Relaxed structures: LaIrAl

The amount of Ga in LaIrAl was varied, by putting it in place of one Al atom in cells of 27 and 18 atoms. In each cell the atoms and the lattice relaxed.

Ga substituting for Al in LaIrAl (P-62m), 11.1% Ga, relaxed in r2SCAN (VASP):
27
Lattice="7.1157 0 4.2849 -3.5564 6.1788 4.2825 -3.5564 -6.1788 4.2825" pbc="T T T"
Al 0.81 -1.409 2.141
Al -1.596 0 2.126
Al 0.81 1.409 2.141
La 3.001 0 4.235
La -1.503 -2.581 4.263
Ir 0.002 0 4.278
La -1.503 2.581 4.263
Ir -0.103 -4.02 6.437
Ir -3.556 -2.042 6.428
Ir 3.576 -2.039 6.41
Al 0.791 -1.386 6.421
Al -1.618 0 6.424
Al 0.791 1.386 6.421
Ir -3.556 2.042 6.428
Ir 3.576 2.039 6.41
Ir -0.103 4.02 6.437
La 2.068 -3.597 8.547
La 2.068 3.597 8.547
La -1.5 -2.565 8.609
Ir -7.079 0 8.576
La -4.097 0 8.631
Ir 0.024 0 8.557
La 2.986 0 8.551
La -1.5 2.565 8.609
Al 0.853 -1.39 10.711
Ga -1.57 0 10.724
Al 0.853 1.39 10.711

Ga substituting for Al in LaIrAl (P-62m), 11.1% Ga, relaxed in PBEsol (VASP):
27
Lattice="7.0292 0 4.2658 -3.514 6.0949 4.2649 -3.514 -6.0949 4.2649" pbc="T T T"
Al 0.81 -1.411 2.133
Al -1.611 0 2.126
Al 0.81 1.411 2.133
La 2.96 0 4.232
La -1.48 -2.548 4.256
Ir 0.003 0 4.26
La -1.48 2.548 4.256
Ir -0.057 -3.999 6.407
Ir -3.513 -2.025 6.401
Ir 3.525 -2.024 6.389
Al 0.805 -1.395 6.394
Al -1.622 0 6.394
Al 0.805 1.395 6.394
Ir -3.513 2.025 6.401
Ir 3.525 2.024 6.389
Ir -0.057 3.999 6.407
La 2.043 -3.552 8.517
Ir -7.001 0 8.54
Ir 0.021 0 8.517
La 2.946 0 8.523
La 2.043 3.552 8.517
La -1.478 -2.531 8.555
La -4.062 0 8.571
La -1.478 2.531 8.555
Al 0.83 -1.398 10.664
Ga -1.615 0 10.671
Al 0.83 1.398 10.664

Ga substituting for Al in LaIrAl (P-62m), 16.7% Ga, relaxed in r2SCAN (VASP):
{"group": "Amm2", "cell": {"a": 8.525, "b": 12.406, "c": 7.136}, "sites": [["Al", "2a", 0, 0, 0.7762], ["Al", "4d", 0, 0.1106, 0.1208], ["Al", "4e", 0.5, 0.1147, 0.113], ["Ga", "2b", 0.5, 0, 0.7797], ["Ir", "4c", 0.248, 0, 0.0042], ["Ir", "4d", 0, 0.1578, 0.4999], ["Ir", "4e", 0.5, 0.1749, 0.484], ["La", "4c", 0.2579, 0, 0.4232], ["La", "8f", 0.2479, 0.208, 0.7885]]}

Ga substituting for Al in LaIrAl (P-62m), 16.7% Ga, relaxed in PBEsol (VASP):
{"group": "Amm2", "cell": {"a": 8.521, "b": 12.194, "c": 7.033}, "sites": [["Al", "2a", 0, 0, 0.7708], ["Al", "4d", 0, 0.1148, 0.1181], ["Al", "4e", 0.5, 0.1153, 0.1144], ["Ga", "2b", 0.5, 0, 0.7685], ["Ir", "4c", 0.2482, 0, 0.0038], ["Ir", "4d", 0, 0.1657, 0.5008], ["Ir", "4e", 0.5, 0.1711, 0.4932], ["La", "4c", 0.253, 0, 0.421], ["La", "8f", 0.2504, 0.2079, 0.7895]]}
